Relaxed structures: In3GaSe4

A uniaxial stress strained In3GaSe4 along [001]. Positive strain is tensile. The atoms and the rest of the lattice relaxed, so that the only stress is the imposed one.

In3GaSe4 (I-42m), unstable to distortion according to a learned potential, relaxed in PW91 (GPAW):
{"group": "I-42m", "cell": {"a": 8.169, "c": 6.649}, "sites": [["Ga", "2a", 0, 0, 0], ["In", "2b", 0, 0, 0.5], ["In", "4c", 0, 0.5, 0], ["Se", "8i", 0.1677, 0.1677, 0.2313]]}

In3GaSe4 (I-42m), unstable to distortion according to a learned potential, relaxed in TPSS (VASP):
{"group": "I-42m", "cell": {"a": 8.025, "c": 6.62}, "sites": [["Ga", "2a", 0, 0, 0], ["In", "2b", 0, 0, 0.5], ["In", "4c", 0, 0.5, 0], ["Se", "8i", 0.1705, 0.1705, 0.2298]]}

In3GaSe4 (I-42m), -1.5% uniaxial strain along [001], relaxed in r2SCAN (VASP):
{"group": "I-42m", "cell": {"a": 8.165, "c": 6.492}, "sites": [["Ga", "2a", 0, 0, 0], ["In", "2b", 0, 0, 0.5], ["In", "4c", 0, 0.5, 0], ["Se", "8i", 0.1668, 0.1668, 0.2298]]}

In3GaSe4 (I-42m), -1.5% uniaxial strain along [001], relaxed in PBEsol (VASP):
{"group": "I-42m", "cell": {"a": 7.952, "c": 6.421}, "sites": [["Ga", "2a", 0, 0, 0], ["In", "2b", 0, 0, 0.5], ["In", "4c", 0, 0.5, 0], ["Se", "8i", 0.1729, 0.1729, 0.2301]]}

In3GaSe4 (I-42m), -0.75% uniaxial strain along [001], relaxed in r2SCAN (VASP):
{"group": "I-42m", "cell": {"a": 8.148, "c": 6.542}, "sites": [["Ga", "2a", 0, 0, 0], ["In", "2b", 0, 0, 0.5], ["In", "4c", 0, 0.5, 0], ["Se", "8i", 0.1666, 0.1666, 0.2299]]}

In3GaSe4 (I-42m), -0.75% uniaxial strain along [001], relaxed in PBEsol (VASP):
{"group": "I-42m", "cell": {"a": 7.934, "c": 6.47}, "sites": [["Ga", "2a", 0, 0, 0], ["In", "2b", 0, 0, 0.5], ["In", "4c", 0, 0.5, 0], ["Se", "8i", 0.1727, 0.1727, 0.2302]]}

In3GaSe4 (I-42m), +0.75% uniaxial strain along [001], relaxed in r2SCAN (VASP):
{"group": "I-42m", "cell": {"a": 8.116, "c": 6.641}, "sites": [["Ga", "2a", 0, 0, 0], ["In", "2b", 0, 0, 0.5], ["In", "4c", 0, 0.5, 0], ["Se", "8i", 0.1661, 0.1661, 0.23]]}

In3GaSe4 (I-42m), +0.75% uniaxial strain along [001], relaxed in PBEsol (VASP):
{"group": "I-42m", "cell": {"a": 7.899, "c": 6.568}, "sites": [["Ga", "2a", 0, 0, 0], ["In", "2b", 0, 0, 0.5], ["In", "4c", 0, 0.5, 0], ["Se", "8i", 0.1722, 0.1722, 0.2303]]}

In3GaSe4 (I-42m), +1.5% uniaxial strain along [001], relaxed in r2SCAN (VASP):
{"group": "I-42m", "cell": {"a": 8.099, "c": 6.69}, "sites": [["Ga", "2a", 0, 0, 0], ["In", "2b", 0, 0, 0.5], ["In", "4c", 0, 0.5, 0], ["Se", "8i", 0.1658, 0.1658, 0.23]]}

In3GaSe4 (I-42m), +1.5% uniaxial strain along [001], relaxed in PBEsol (VASP):
{"group": "I-42m", "cell": {"a": 7.882, "c": 6.617}, "sites": [["Ga", "2a", 0, 0, 0], ["In", "2b", 0, 0, 0.5], ["In", "4c", 0, 0.5, 0], ["Se", "8i", 0.172, 0.172, 0.2304]]}

In3GaSe4 (I-42m), +1.5% uniaxial strain along [001], relaxed in PW91 (GPAW):
{"group": "I-42m", "cell": {"a": 8.137, "c": 6.748}, "sites": [["Ga", "2a", 0, 0, 0], ["In", "2b", 0, 0, 0.5], ["In", "4c", 0, 0.5, 0], ["Se", "8i", 0.1671, 0.1671, 0.2314]]}

In3GaSe4 (I-42m), +1.5% uniaxial strain along [001], relaxed in TPSS (VASP):
{"group": "I-42m", "cell": {"a": 7.992, "c": 6.72}, "sites": [["Ga", "2a", 0, 0, 0], ["In", "2b", 0, 0, 0.5], ["In", "4c", 0, 0.5, 0], ["Se", "8i", 0.17, 0.17, 0.2299]]}

In3GaSe4 (I-42m), +1.5% uniaxial strain along [001], other dimensions held, relaxed in r2SCAN (VASP):
{"group": "I-42m", "cell": {"a": 8.132, "c": 6.69}, "sites": [["Ga", "2a", 0, 0, 0], ["In", "2b", 0, 0, 0.5], ["In", "4c", 0, 0.5, 0], ["Se", "8i", 0.1653, 0.1653, 0.23]]}

In3GaSe4 (I-42m), +1.5% uniaxial strain along [001], other dimensions held, relaxed in PBEsol (VASP):
{"group": "I-42m", "cell": {"a": 7.916, "c": 6.617}, "sites": [["Ga", "2a", 0, 0, 0], ["In", "2b", 0, 0, 0.5], ["In", "4c", 0, 0.5, 0], ["Se", "8i", 0.1713, 0.1713, 0.2304]]}
